Trigonal Ga3AlP2Sb2 from first principles

Ga3AlP2Sb2 was built from Ga3AlP2As2 (P3m1; itself made from GaP by substitution) by replacing As by Sb.

Quantum ESPRESSO relaxed the cell in PBEsol, with GBRV 1.5 ultrasoft PBEsol pseudopotentials, cutoffs of 50 Ry for the orbitals and 400 Ry for the density, and Gaussian smearing of 0.1 eV. A copy was also relaxed with the machine-learned potential PET-MAD-S 1.6.

Computing times, on virtual CPUs of a shared server
Method | k-points | One run
PBEsol (Quantum ESPRESSO) | 10×10×3 | 4.2 min on 8 CPUs
r2SCAN (GPAW) | 10×10×3 | not given
PET-MAD-S 1.6 | n/a | under 1 s on 1 CPU
One run is the wall time to compute the 8-atom cell from scratch, at fixed geometry with those k-points, plus any analysis of its bands, orbitals and charges, which differs between methods.

The density of states is a broadened average over interpolated bands, and can be 20% or more from the value at the Fermi level itself. The formation energy's elemental references include orthorhombic P.

The crystal is trigonal (P3m1). Its primitive cell in POSCAR format:
Ga3AlP2Sb2
1.0
2.0369 -3.5281 0
-4.0739 0 0
0 0 -13.443
Al P Ga Sb
1 2 3 2
Direct
0.3333 0.6667 0.0005
0.3333 0.6667 0.8233
0.6667 0.3333 0.0518
0.6667 0.3333 0.7716
0.6667 0.3333 0.2275
0.3333 0.6667 0.499
0.6667 0.3333 0.5743
0.3333 0.6667 0.304

Method | Formation energy (eV/atom) | Volume per atom (Å³) | Bulk modulus (GPa) | Density of states at E_F (states/eV per atom)
PBEsol | −0.223 | 24.15 | n/a | 0.06
PET-MAD-S 1.6 | −0.343 | 24.46 | 63 | n/a

It has no band gap in PBEsol.

At 0 K, PET-MAD-S 1.6 finds no imaginary vibration in a supercell of 32 atoms.